RuCu (P4mm)

This crystal was modelled from PtCu (P4mm; itself made from Cu by substitution) by replacing Pt by Ru.

How was it computed?
The geometry is from r2SCAN (our DFT code, 500 eV cutoff) under symmetry constraints. Values from PBEsol (our DFT code) follow a separate relaxation.

Computing times, on virtual CPUs of a shared AMD EPYC server
Method | k-points | One run
r2SCAN (our DFT code) | 13×13×3 | 61 s on 1 CPU
PBEsol (our DFT code) | 13×13×3 | 45 s on 1 CPU
r2SCAN+SOC (our DFT code) | 13×13×3 | 1.8 min on 1 CPU
HSE06 (our DFT code) | 11×11×3 | 59 s on 4 CPUs
HSE12 (our DFT code) | 11×11×3 | 61 s on 4 CPUs
One run is the wall time to compute the 6-atom cell from scratch, at fixed geometry with those k-points, plus any analysis of its bands, orbitals and charges, which differs between methods.

The plasma energy is the unscreened one, from the bands' slopes on the Fermi surface, which was sampled on a fine grid of its own, and not on the k-mesh. It is not the plasmon's energy, which is shifted by transitions between bands. Among metals that have been measured, Drude fits to optical data mostly come within 10% of such values for simple and noble metals. They are up to about 40% lower for transition metals and their compounds, and lower still for strongly correlated ones. The mean over directions is a root mean square, and can be far from the value in any one direction: here the values in the basal plane and along c differ by a factor of up to 2.1. The resistivity is only the part that phonons cause in a perfect, ordered crystal, by the Boltzmann equation with harmonic phonons and no thermal expansion. In tests, half of 74 compounds measured 1.1 to 2 times r2SCAN's value, or 1.2 to 2.1 times PBEsol's, in part from their defects. A quarter measured more, carbides often several times as much, and a few about a third less than was computed. The mean over directions is the inverse of the mean conductivity, and is near a polycrystal's value.

Where are the atoms?
Tetragonal, P4mm (No. 99), with a = 2.664 Å, c = 10.726 Å
Cu 1a (0, 0, 0.0082), 1b (1/2, 1/2, 0.1602), 1b (1/2, 1/2, 0.4962)
Ru 1a (0, 0, 0.3278), 1a (0, 0, 0.6730), 1b (1/2, 1/2, 0.8346)

What does the calculation predict?
Method | Formation energy (eV/atom) | Volume per atom (Å³) | Resistivity from phonons at 300 K (mean over directions), in μΩ cm | Drude plasma energy (mean over directions), in eV
r2SCAN | 0.242 | 12.69 | n/a | 5.45
PBEsol | 0.245 | 12.52 | 21.4 | 5.44

It has no band gap in r2SCAN, and the states at the Fermi level are mainly Ru d. It has none in HSE06 or HSE12 either. BLYP in the program VASP disagrees on the volume per atom, giving 13.85 Å³. Local-orbital vdW-DF in the program SIESTA disagrees on the volume per atom, giving 13.73 Å³.

What is known of its stability?
At 0 K, PBEsol finds no imaginary vibration in a supercell of 300 atoms. In r2SCAN it is unstable against its elements.